Monoclinic Cu2AlInSn2O8 from first principles

Cu2AlInSn2O8 was modelled from CuInSnO4 (Imma; itself made from Cd2SnO4 by substitution) by replacing 50% of the In by Al in an ordered pattern.

Method
We optimised the atoms and lattice with plane-wave PBEsol in VASP, keeping the symmetry. For comparison we relaxed it with the machine-learned potential SevenNet-0.

Computing times, on virtual CPUs of a shared server
Method | k-points | One run
PBEsol (VASP) | 7×7×7 | 4.5 min on 16 CPUs
SevenNet-0 | n/a | under 1 s on 1 CPU
One run is the wall time to compute the 14-atom cell from scratch, at fixed geometry with those k-points, plus any analysis of its bands, orbitals and charges, which differs between methods.

The density of states is a broadened average over interpolated bands, and can be 20% or more from the value at the Fermi level itself. PBEsol often misses the gap of magnetic compounds like this one. The spins were started parallel, and another order may lie lower.

Properties
Formation energy (eV/atom): PBEsol gives −1.486, SevenNet-0 gives −1.426
Spin moment per atom (μB): PBEsol gives 0.03
Volume per atom (Å³): PBEsol gives 11.91, SevenNet-0 gives 12.33
Bulk modulus (GPa): SevenNet-0 gives 128
Density of states within 0.4 eV of E_F (states/eV per atom): PBEsol gives 0.23

It has no band gap in PBEsol, and the states at the Fermi level are mainly Cu d and O p.

Stability
At 0 K, SevenNet-0 finds no imaginary vibration at the zone centre. Its PBEsol energy of mixing from CuInSnO4 and CuAlSnO4 in the Imma structure is +7 meV/atom.

Structure
Monoclinic, C2/m (No. 12), with a = 10.727 Å, b = 5.893 Å, c = 6.257 Å, β = 122.5°
O 4i (0.2385, 0, 0.700), 4i (0.2174, 0, 0.233), 8j (0.4891, 0.271, 0.215)
Cu 4f (1/4, 1/4, 1/2)
Al 2a (0, 0, 0)
In 2c (0, 0, 1/2)
Sn 4i (0.3492, 0, 0.086)